Relaxed structures: TiNiGa

Films of TiNiGa with (10-10) faces were cut to different thicknesses. Each has the bulk's composition, and bare surfaces. The in-plane lattice was held at the bulk's, and all atoms relaxed.

TiNiGa (P-62m), relaxed in r2SCAN (VASP):
{"group": "P-62m", "cell": {"a": 6.702, "c": 3.157}, "sites": [["Ga", "3f", 0, 0.2704, 0], ["Ni", "1b", 0, 0, 0.5], ["Ni", "2c", "1/3", "2/3", 0], ["Ti", "3g", 0, 0.6043, 0.5]]}

The (10-10) surface of TiNiGa (P-62m), 5.8 Å film, relaxed in r2SCAN (VASP):
9
Lattice="3.157 0 0 0 6.7021 0 0 0 17.5739" pbc="T T F"
Ti 1.579 4.707 6.633
Ga 0 2.448 6.982
Ni 0 6.686 6.974
Ti 1.579 0.772 8.787
Ni 1.579 3.302 8.787
Ga 0 5.107 8.787
Ga 0 2.448 10.592
Ni 0 6.686 10.6
Ti 1.579 4.707 10.941

The (10-10) surface of TiNiGa (P-62m), 11.6 Å film, relaxed in r2SCAN (VASP):
18
Lattice="3.157 0 0 0 6.7021 0 0 0 23.3845" pbc="T T F"
Ti 1.579 4.727 6.639
Ni 0 6.662 6.948
Ga 0 2.436 6.977
Ti 1.579 0.746 8.686
Ni 1.579 3.337 8.744
Ga 0 5.15 8.861
Ga 0 2.44 10.336
Ni 0 0.001 10.733
Ti 1.579 4.66 11.118
Ti 1.579 1.309 12.266
Ni 0 3.352 12.652
Ga 0 5.791 13.048
Ga 0 1.799 14.523
Ni 1.579 6.688 14.641
Ti 1.579 4.097 14.699
Ni 0 3.31 16.436
Ga 0 5.787 16.407
Ti 1.579 1.376 16.745

The (10-10) surface of TiNiGa (P-62m), 17.4 Å film, relaxed in r2SCAN (VASP):
27
Lattice="3.157 0 0 0 6.7021 0 0 0 29.1951" pbc="T T F"
Ti 1.579 4.731 6.635
Ni 0 6.666 6.943
Ga 0 2.443 6.976
Ti 1.579 0.751 8.68
Ni 1.579 3.339 8.743
Ga 0 5.155 8.855
Ga 0 2.438 10.335
Ni 0 0.003 10.731
Ti 1.579 4.658 11.096
Ti 1.579 1.325 12.28
Ni 0 3.343 12.66
Ga 0 5.792 13.027
Ga 0 1.805 14.598
Ti 1.579 4.042 14.598
Ni 1.579 6.696 14.598
Ga 0 5.792 16.168
Ni 0 3.343 16.535
Ti 1.579 1.325 16.915
Ti 1.579 4.658 18.099
Ni 0 0.003 18.464
Ga 0 2.438 18.86
Ga 0 5.155 20.34
Ti 1.579 0.751 20.515
Ni 1.579 3.339 20.452
Ga 0 2.443 22.219
Ni 0 6.666 22.252
Ti 1.579 4.731 22.56
